Relaxed structures: Pt7Cu

In Pt7Cu, one Pt atom in 28 (next to 12 Pt) was replaced by Na, Zr or Hf. All runs used one cell of 32 atoms, in which the atoms and the lattice relaxed.

Na substituting for Pt (next to 12 Pt) in Pt7Cu (Fm-3m), 1 in 28, relaxed in r2SCAN (VASP):
{"group": "Pm-3m", "cell": {"a": 7.814}, "sites": [["Cu", "1b", 0.5, 0.5, 0.5], ["Cu", "3d", 0, 0, 0.5], ["Na", "1a", 0, 0, 0], ["Pt", "3c", 0, 0.5, 0.5], ["Pt", "12i", 0, 0.2492, 0.2492], ["Pt", "12j", 0.2488, 0.2488, 0.5]]}

Na substituting for Pt (next to 12 Pt) in Pt7Cu (Fm-3m), 1 in 28, relaxed in PBEsol (Quantum ESPRESSO):
{"group": "Pm-3m", "cell": {"a": 7.755}, "sites": [["Cu", "1b", 0.5, 0.5, 0.5], ["Cu", "3d", 0, 0, 0.5], ["Na", "1a", 0, 0, 0], ["Pt", "3c", 0, 0.5, 0.5], ["Pt", "12i", 0, 0.2497, 0.2497], ["Pt", "12j", 0.249, 0.249, 0.5]]}

Zr substituting for Pt (next to 12 Pt) in Pt7Cu (Fm-3m), 1 in 28, relaxed in r2SCAN (VASP):
{"group": "Pm-3m", "cell": {"a": 7.838}, "sites": [["Cu", "1b", 0.5, 0.5, 0.5], ["Cu", "3d", 0, 0, 0.5], ["Pt", "3c", 0, 0.5, 0.5], ["Pt", "12i", 0, 0.2498, 0.2498], ["Pt", "12j", 0.2493, 0.2493, 0.5], ["Zr", "1a", 0, 0, 0]]}

Zr substituting for Pt (next to 12 Pt) in Pt7Cu (Fm-3m), 1 in 28, relaxed in PBEsol (Quantum ESPRESSO):
{"group": "Pm-3m", "cell": {"a": 7.777}, "sites": [["Cu", "1b", 0.5, 0.5, 0.5], ["Cu", "3d", 0, 0, 0.5], ["Pt", "3c", 0, 0.5, 0.5], ["Pt", "12i", 0, 0.2499, 0.2499], ["Pt", "12j", 0.2494, 0.2494, 0.5], ["Zr", "1a", 0, 0, 0]]}

Hf substituting for Pt (next to 12 Pt) in Pt7Cu (Fm-3m), 1 in 28, relaxed in r2SCAN (VASP):
{"group": "Pm-3m", "cell": {"a": 7.833}, "sites": [["Cu", "1b", 0.5, 0.5, 0.5], ["Cu", "3d", 0, 0, 0.5], ["Hf", "1a", 0, 0, 0], ["Pt", "3c", 0, 0.5, 0.5], ["Pt", "12i", 0, 0.2492, 0.2492], ["Pt", "12j", 0.2492, 0.2492, 0.5]]}

Hf substituting for Pt (next to 12 Pt) in Pt7Cu (Fm-3m), 1 in 28, relaxed in PBEsol (Quantum ESPRESSO):
{"group": "Pm-3m", "cell": {"a": 7.774}, "sites": [["Cu", "1b", 0.5, 0.5, 0.5], ["Cu", "3d", 0, 0, 0.5], ["Hf", "1a", 0, 0, 0], ["Pt", "3c", 0, 0.5, 0.5], ["Pt", "12i", 0, 0.2495, 0.2495], ["Pt", "12j", 0.2493, 0.2493, 0.5]]}
